Relaxed structures: CrPd5P

In CrPd5P, one P atom in 4 was replaced by C, As or Se. All runs used one cell of 28 atoms, in which the atoms and the lattice relaxed.

CrPd5P (P4/mmm), spin-polarized, relaxed in HSE06 (our DFT code) (doubtful: the cells may be in different spin or electronic states, so their differences needn't come from the stated change):
{"group": "P4/mmm", "cell": {"a": 3.889, "c": 6.909}, "sites": [["Cr", "1a", 0, 0, 0], ["P", "1d", 0.5, 0.5, 0.5], ["Pd", "1c", 0.5, 0.5, 0], ["Pd", "4i", 0, 0.5, 0.2979]]}

C substituting for P in CrPd5P (P4/mmm), 1 in 4, spin-polarized, relaxed in PBEsol (VASP):
{"group": "I4/mmm", "cell": {"a": 7.683, "c": 13.423}, "sites": [["C", "2b", 0, 0, 0.5], ["Cr", "8f", 0.25, 0.25, 0.25], ["P", "2a", 0, 0, 0], ["P", "4c", 0, 0.5, 0], ["Pd", "4d", 0, 0.5, 0.25], ["Pd", "4e", 0, 0, 0.2497], ["Pd", "16n", 0, 0.2437, 0.399], ["Pd", "16n", 0, 0.2513, 0.1043]]}

C substituting for P in CrPd5P (P4/mmm), 1 in 4, spin-polarized, relaxed in LDA (our DFT code):
{"group": "I4/mmm", "cell": {"a": 7.616, "c": 13.282}, "sites": [["C", "2b", 0, 0, 0.5], ["Cr", "8f", 0.25, 0.25, 0.25], ["P", "2a", 0, 0, 0], ["P", "4c", 0, 0.5, 0], ["Pd", "4d", 0, 0.5, 0.25], ["Pd", "4e", 0, 0, 0.2497], ["Pd", "16n", 0, 0.2437, 0.3984], ["Pd", "16n", 0, 0.2512, 0.1049]]}

C substituting for P in CrPd5P (P4/mmm), 1 in 4, spin-polarized, relaxed in r2SCAN (our DFT code):
{"group": "I4/mmm", "cell": {"a": 7.732, "c": 13.664}, "sites": [["C", "2b", 0, 0, 0.5], ["Cr", "8f", 0.25, 0.25, 0.25], ["P", "2a", 0, 0, 0], ["P", "4c", 0, 0.5, 0], ["Pd", "4d", 0, 0.5, 0.25], ["Pd", "4e", 0, 0, 0.2496], ["Pd", "16n", 0, 0.2439, 0.4002], ["Pd", "16n", 0, 0.2514, 0.1028]]}

C substituting for P in CrPd5P (P4/mmm), 1 in 4, spin-polarized, relaxed in HSE06 (our DFT code) (doubtful: the cells may be in different spin or electronic states, so their differences needn't come from the stated change):
{"group": "I4/mmm", "cell": {"a": 7.734, "c": 13.704}, "sites": [["C", "2b", 0, 0, 0.5], ["Cr", "8f", 0.25, 0.25, 0.25], ["P", "2a", 0, 0, 0], ["P", "4c", 0, 0.5, 0], ["Pd", "4d", 0, 0.5, 0.25], ["Pd", "4e", 0, 0, 0.2499], ["Pd", "16n", 0, 0.2441, 0.4014], ["Pd", "16n", 0, 0.251, 0.1019]]}

As substituting for P in CrPd5P (P4/mmm), 1 in 4, spin-polarized, relaxed in PBEsol (VASP):
{"group": "I4/mmm", "cell": {"a": 7.776, "c": 13.537}, "sites": [["As", "2b", 0, 0, 0.5], ["Cr", "8f", 0.25, 0.25, 0.25], ["P", "2a", 0, 0, 0], ["P", "4c", 0, 0.5, 0], ["Pd", "4d", 0, 0.5, 0.25], ["Pd", "4e", 0, 0, 0.2502], ["Pd", "16n", 0, 0.2491, 0.104], ["Pd", "16n", 0, 0.2545, 0.3933]]}

As substituting for P in CrPd5P (P4/mmm), 1 in 4, spin-polarized, relaxed in LDA (our DFT code):
{"group": "I4/mmm", "cell": {"a": 7.705, "c": 13.407}, "sites": [["As", "2b", 0, 0, 0.5], ["Cr", "8f", 0.25, 0.25, 0.25], ["P", "2a", 0, 0, 0], ["P", "4c", 0, 0.5, 0], ["Pd", "4d", 0, 0.5, 0.25], ["Pd", "4e", 0, 0, 0.2501], ["Pd", "16n", 0, 0.2491, 0.1045], ["Pd", "16n", 0, 0.2542, 0.3927]]}

As substituting for P in CrPd5P (P4/mmm), 1 in 4, spin-polarized, relaxed in r2SCAN (our DFT code):
{"group": "I4/mmm", "cell": {"a": 7.827, "c": 13.765}, "sites": [["As", "2b", 0, 0, 0.5], ["Cr", "8f", 0.25, 0.25, 0.25], ["P", "2a", 0, 0, 0], ["P", "4c", 0, 0.5, 0], ["Pd", "4d", 0, 0.5, 0.25], ["Pd", "4e", 0, 0, 0.2503], ["Pd", "16n", 0, 0.2489, 0.1027], ["Pd", "16n", 0, 0.2547, 0.3947]]}

As substituting for P in CrPd5P (P4/mmm), 1 in 4, spin-polarized, relaxed in HSE06 (our DFT code) (doubtful: the cells may be in different spin or electronic states, so their differences needn't come from the stated change):
{"group": "I4/mmm", "cell": {"a": 7.831, "c": 13.8}, "sites": [["As", "2b", 0, 0, 0.5], ["Cr", "8f", 0.25, 0.25, 0.25], ["P", "2a", 0, 0, 0], ["P", "4c", 0, 0.5, 0], ["Pd", "4d", 0, 0.5, 0.25], ["Pd", "4e", 0, 0, 0.2505], ["Pd", "16n", 0, 0.2488, 0.1019], ["Pd", "16n", 0, 0.2546, 0.3959]]}

Se substituting for P in CrPd5P (P4/mmm), 1 in 4, spin-polarized, relaxed in PBEsol (VASP):
{"group": "I4/mmm", "cell": {"a": 7.79, "c": 13.551}, "sites": [["Cr", "8f", 0.25, 0.25, 0.25], ["P", "2a", 0, 0, 0], ["P", "4c", 0, 0.5, 0], ["Pd", "4d", 0, 0.5, 0.25], ["Pd", "4e", 0, 0, 0.2496], ["Pd", "16n", 0, 0.2491, 0.1038], ["Pd", "16n", 0, 0.2553, 0.3923], ["Se", "2b", 0, 0, 0.5]]}

Se substituting for P in CrPd5P (P4/mmm), 1 in 4, spin-polarized, relaxed in LDA (our DFT code):
{"group": "I4/mmm", "cell": {"a": 7.719, "c": 13.421}, "sites": [["Cr", "8f", 0.25, 0.25, 0.25], ["P", "2a", 0, 0, 0], ["P", "4c", 0, 0.5, 0], ["Pd", "4d", 0, 0.5, 0.25], ["Pd", "4e", 0, 0, 0.2495], ["Pd", "16n", 0, 0.2492, 0.1044], ["Pd", "16n", 0, 0.2551, 0.3916], ["Se", "2b", 0, 0, 0.5]]}

Se substituting for P in CrPd5P (P4/mmm), 1 in 4, spin-polarized, relaxed in r2SCAN (our DFT code):
{"group": "I4/mmm", "cell": {"a": 7.844, "c": 13.77}, "sites": [["Cr", "8f", 0.25, 0.25, 0.25], ["P", "2a", 0, 0, 0], ["P", "4c", 0, 0.5, 0], ["Pd", "4d", 0, 0.5, 0.25], ["Pd", "4e", 0, 0, 0.2495], ["Pd", "16n", 0, 0.2489, 0.1026], ["Pd", "16n", 0, 0.2559, 0.3934], ["Se", "2b", 0, 0, 0.5]]}

Se substituting for P in CrPd5P (P4/mmm), 1 in 4, spin-polarized, relaxed in HSE06 (our DFT code) (doubtful: the cells may be in different spin or electronic states, so their differences needn't come from the stated change):
{"group": "I4/mmm", "cell": {"a": 7.85, "c": 13.778}, "sites": [["Cr", "8f", 0.25, 0.25, 0.25], ["P", "2a", 0, 0, 0], ["P", "4c", 0, 0.5, 0], ["Pd", "4d", 0, 0.5, 0.25], ["Pd", "4e", 0, 0, 0.2502], ["Pd", "16n", 0, 0.2487, 0.102], ["Pd", "16n", 0, 0.2559, 0.3952], ["Se", "2b", 0, 0, 0.5]]}
